Zr6CuGaGe (P-6)

This crystal was modelled from Sc6NiGa2 (P-62m) by replacing Ni by Cu, then replacing Sc by Zr, then replacing 50% of the Ga by Ge in an ordered pattern.

Method
r2SCAN: meta-GGA DFT (VASP), gave the structure
PBEsol: plane-wave DFT (VASP), relaxed for itself
PET-OMat-S: machine-learned potential, relaxed for itself
vdW-DF2: plane-wave DFT (VASP), relaxed for itself

Computing times, on virtual CPUs of a shared AMD EPYC server
Method | k-points | One run
r2SCAN (VASP) | 5×5×10 | not given
r2SCAN (GPAW) | 5×5×10 | 4.3 min on 8 CPUs
PBEsol (VASP) | 5×5×10 | not given
vdW-DF2 (VASP) | 5×5×10 | not given
PET-OMat-S | n/a | under 1 s on 1 CPU
PBEsol+DMFT (w2dynamics) | 10×6×6 | not given
One run is the wall time to compute the 9-atom cell from scratch, at fixed geometry with those k-points, plus any analysis of its bands, orbitals and charges, which differs between methods. DMFT's k-points and times are for primitive cells, which can have fewer atoms, and one run covers its bands and all the iterations of its loop.

vdW-DF2 is the second nonlocal van der Waals functional, made for molecules. The density of states is a broadened average over interpolated bands, and can be 20% or more from the value at the Fermi level itself.

Structure
{"space_group": "P-6 (No. 174)", "abc_angstrom": [7.627, 7.627, 3.591], "angles": [90, 90, 120], "sites": [["Zr", "3j", 0.0084, 0.4106, 0], ["Zr", "3k", 0.2593, 0.2571, 0.5], ["Cu", "1a", 0, 0, 0], ["Ge", "1d", 0.3333, 0.6667, 0.5], ["Ga", "1f", 0.6667, 0.3333, 0.5]]}

Properties
Formation energy (eV/atom): r2SCAN gives −0.448, PBEsol gives −0.437, PET-OMat-S gives −0.421, vdW-DF2 gives −0.308
Volume per atom (Å³): r2SCAN gives 20.10, PBEsol gives 19.46, PET-OMat-S gives 20.19, vdW-DF2 gives 21.40
Bulk modulus (GPa): PET-OMat-S gives 105
Density of states within 0.4 eV of E_F (states/eV per atom): r2SCAN gives 1.07, PBEsol gives 1.14, vdW-DF2 gives 1.24

It has no band gap in r2SCAN, and the states at the Fermi level are mainly Zr d. Dynamical mean-field theory (PBEsol+DMFT in w2dynamics; U = 9.4 eV and J = 0.98 eV on Cu d) describes the paramagnet at 600 K. Such results depend on U and J. The paramagnet is a Fermi liquid. It has a mass enhancement of 1.0 and no large unscreened d moment.

Stability
At 0 K, PET-OMat-S finds no imaginary vibration in a supercell of 18 atoms.